Relaxed structures: TiAuZn2

Films of TiAuZn2 with (110) faces were cut to different thicknesses. Each has the bulk's composition, and bare surfaces. The in-plane lattice was held at the bulk's, and all atoms relaxed.

TiAuZn2 (F-43m), relaxed in PBEsol:
{"group": "F-43m", "cell": {"a": 6.224}, "sites": [["Au", "4c", 0.25, 0.25, 0.25], ["Ti", "4a", 0, 0, 0], ["Zn", "4b", 0, 0, 0.5], ["Zn", "4d", 0.25, 0.25, 0.75]]}

The (110) surface of TiAuZn2 (F-43m), 4.4 Å film, relaxed in r2SCAN:
8
Lattice="6.2613 0 0 0 4.4274 0 0 0 15.2007" pbc="T T F"
Zn 1.69 0 6.127
Au 4.5 0 6.316
Zn 0.052 2.214 6.432
Ti 3.15 2.214 6.98
Ti 0.019 0 8.221
Zn 3.183 0 8.768
Au 1.369 2.214 8.885
Zn 4.821 2.214 9.074

The (110) surface of TiAuZn2 (F-43m), 4.4 Å film, relaxed in PBEsol:
8
Lattice="6.2244 0 0 0 4.4013 0 0 0 15.2007" pbc="T T F"
Zn 1.686 0 6.133
Au 4.481 0 6.33
Zn 0.018 2.201 6.451
Ti 3.151 2.201 6.983
Ti 0.039 0 8.218
Zn 3.13 0 8.75
Au 1.369 2.201 8.871
Zn 4.799 2.201 9.068

The (110) surface of TiAuZn2 (F-43m), 6.6 Å film, relaxed in r2SCAN:
12
Lattice="6.2613 0 0 0 4.4274 0 0 0 17.4013" pbc="T T F"
Zn 1.454 0 6.09
Zn 0.097 2.214 6.468
Au 4.667 0 6.644
Ti 3.107 2.214 6.575
Ti 0.113 0 8.701
Zn 3.035 0 8.701
Au 1.611 2.214 8.701
Zn 4.768 2.214 8.701
Au 4.667 0 10.758
Ti 3.107 2.214 10.826
Zn 0.097 2.214 10.933
Zn 1.454 0 11.312

The (110) surface of TiAuZn2 (F-43m), 6.6 Å film, relaxed in PBEsol:
12
Lattice="6.2244 0 0 0 4.4013 0 0 0 17.4013" pbc="T T F"
Zn 1.463 0 6.158
Zn 0.071 2.201 6.485
Au 4.637 0 6.643
Ti 3.11 2.201 6.588
Ti 0.099 0 8.701
Zn 3.017 0 8.701
Au 1.596 2.201 8.701
Zn 4.737 2.201 8.701
Au 4.637 0 10.758
Ti 3.11 2.201 10.814
Zn 0.071 2.201 10.916
Zn 1.463 0 11.243

The (110) surface of TiAuZn2 (F-43m), 8.8 Å film, relaxed in r2SCAN:
16
Lattice="6.2613 0 0 0 4.4274 0 0 0 19.602" pbc="T T F"
Zn 1.491 0 6.013
Au 4.557 0 6.529
Zn 0.154 2.214 6.548
Ti 3.003 2.214 6.617
Ti 0.129 0 8.458
Zn 3.075 0 8.679
Zn 4.705 2.214 8.723
Au 1.67 2.214 8.928
Au 4.801 0 10.674
Zn 1.575 0 10.879
Zn 6.206 2.214 10.923
Ti 3.26 2.214 11.144
Ti 6.133 0 12.985
Zn 3.284 0 13.054
Au 1.426 2.214 13.073
Zn 4.622 2.214 13.589

The (110) surface of TiAuZn2 (F-43m), 8.8 Å film, relaxed in PBEsol:
16
Lattice="6.2244 0 0 0 4.4013 0 0 0 19.602" pbc="T T F"
Zn 1.495 0 6.044
Au 4.542 0 6.528
Zn 0.139 2.201 6.573
Ti 3.001 2.201 6.648
Ti 0.121 0 8.459
Zn 3.05 0 8.656
Zn 4.68 2.201 8.754
Au 1.645 2.201 8.937
Au 4.757 0 10.665
Zn 1.568 0 10.848
Zn 6.162 2.201 10.946
Ti 3.233 2.201 11.143
Zn 3.251 0 13.029
Ti 6.114 0 12.954
Au 1.43 2.201 13.074
Zn 4.607 2.201 13.558

The (110) surface of TiAuZn2 (F-43m), 11.0 Å film, relaxed in r2SCAN:
20
Lattice="6.2613 0 0 0 4.4274 0 0 0 21.8027" pbc="T T F"
Zn 1.467 0 5.99
Zn 0.153 2.214 6.44
Au 4.53 0 6.598
Ti 3.004 2.214 6.603
Ti 0.082 0 8.53
Zn 4.762 2.214 8.606
Zn 3.125 0 8.816
Au 1.588 2.214 8.802
Zn 1.501 0 10.901
Au 4.839 0 10.901
Ti 3.229 2.214 10.901
Zn 6.233 2.214 10.901
Zn 3.125 0 12.986
Au 1.588 2.214 13.001
Zn 4.762 2.214 13.197
Ti 0.082 0 13.272
Au 4.53 0 15.205
Ti 3.004 2.214 15.199
Zn 0.153 2.214 15.363
Zn 1.467 0 15.812

The (110) surface of TiAuZn2 (F-43m), 11.0 Å film, relaxed in PBEsol:
20
Lattice="6.2244 0 0 0 4.4013 0 0 0 21.8027" pbc="T T F"
Zn 1.468 0 6.043
Zn 0.135 2.201 6.466
Au 4.524 0 6.615
Ti 3.003 2.201 6.629
Ti 0.076 0 8.561
Zn 4.732 2.201 8.63
Zn 3.097 0 8.807
Au 1.573 2.201 8.806
Zn 1.5 0 10.901
Au 4.791 0 10.901
Ti 3.203 2.201 10.901
Zn 6.194 2.201 10.901
Zn 3.097 0 12.995
Au 1.573 2.201 12.996
Ti 0.076 0 13.241
Zn 4.732 2.201 13.173
Au 4.524 0 15.187
Ti 3.003 2.201 15.174
Zn 0.135 2.201 15.337
Zn 1.468 0 15.76
